Relaxed structures: Mg3HfTi2N6

In Mg3HfTi2N6, a fraction x of the Ti atoms was replaced by Mn. Every composition used one cell of 12 atoms with 2 of these sites, and the atoms and the lattice relaxed.

Mg3HfTi2N6 (C2/m), relaxed in r2SCAN (VASP):
{"group": "C2/m", "cell": {"a": 5.313, "b": 9.208, "c": 5.325, "beta": 109.38}, "sites": [["Hf", "2d", 0, 0.5, 0.5], ["Mg", "2a", 0, 0, 0], ["Mg", "4g", 0, 0.3308, 0], ["N", "4i", 0.236, 0, 0.7338], ["N", "8j", 0.2482, 0.3291, 0.7319], ["Ti", "4h", 0, 0.1666, 0.5]]}

Mg3HfTi2N6 (C2/m), relaxed in PBEsol (VASP):
{"group": "C2/m", "cell": {"a": 5.295, "b": 9.176, "c": 5.312, "beta": 109.37}, "sites": [["Hf", "2d", 0, 0.5, 0.5], ["Mg", "2a", 0, 0, 0], ["Mg", "4g", 0, 0.3312, 0], ["N", "4i", 0.2354, 0, 0.733], ["N", "8j", 0.2482, 0.3289, 0.7311], ["Ti", "4h", 0, 0.1667, 0.5]]}

Mg3HfTi2N6 (C2/m), relaxed in LAK (VASP):
{"group": "C2/m", "cell": {"a": 5.339, "b": 9.249, "c": 5.342, "beta": 109.39}, "sites": [["Hf", "2d", 0, 0.5, 0.5], ["Mg", "2a", 0, 0, 0], ["Mg", "4g", 0, 0.3306, 0], ["N", "4i", 0.2364, 0, 0.7351], ["N", "8j", 0.2485, 0.3292, 0.7331], ["Ti", "4h", 0, 0.1666, 0.5]]}

Mg3HfTiMnN6 (C2), spin-polarized, relaxed in PBEsol (VASP):
{"group": "C2", "cell": {"a": 5.233, "b": 9.07, "c": 5.306, "beta": 109.08}, "sites": [["Hf", "2b", 0, 0.4996, 0.5], ["Mg", "2a", 0, 0.0022, 0], ["Mg", "2a", 0, 0.3301, 0], ["Mg", "2a", 0, 0.6682, 0], ["Mn", "2b", 0, 0.1666, 0.5], ["N", "4c", 0.232, 0.0023, 0.7329], ["N", "4c", 0.2463, 0.3262, 0.731], ["N", "4c", 0.2476, 0.1717, 0.2705], ["Ti", "2b", 0, 0.8329, 0.5]]}

Mg3HfTiMnN6 (C2), spin-polarized, relaxed in LAK (VASP):
{"group": "C2", "cell": {"a": 5.287, "b": 9.163, "c": 5.334, "beta": 109.17}, "sites": [["Hf", "2b", 0, 0.4999, 0.5], ["Mg", "2a", 0, 0.0028, 0], ["Mg", "2a", 0, 0.3287, 0], ["Mg", "2a", 0, 0.6688, 0], ["Mn", "2b", 0, 0.1668, 0.5], ["N", "4c", 0.2338, 0.0017, 0.7353], ["N", "4c", 0.2469, 0.3268, 0.7331], ["N", "4c", 0.2479, 0.1712, 0.2684], ["Ti", "2b", 0, 0.8336, 0.5]]}

Mg3HfMn2N6 (C2/m), spin-polarized, not the ground state, relaxed in PBEsol (VASP):
{"group": "C2/m", "cell": {"a": 5.179, "b": 8.977, "c": 5.286, "beta": 108.98}, "sites": [["Hf", "2d", 0, 0.5, 0.5], ["Mg", "2a", 0, 0, 0], ["Mg", "4g", 0, 0.331, 0], ["Mn", "4h", 0, 0.1669, 0.5], ["N", "4i", 0.2271, 0, 0.7316], ["N", "8j", 0.249, 0.1753, 0.2722]]}
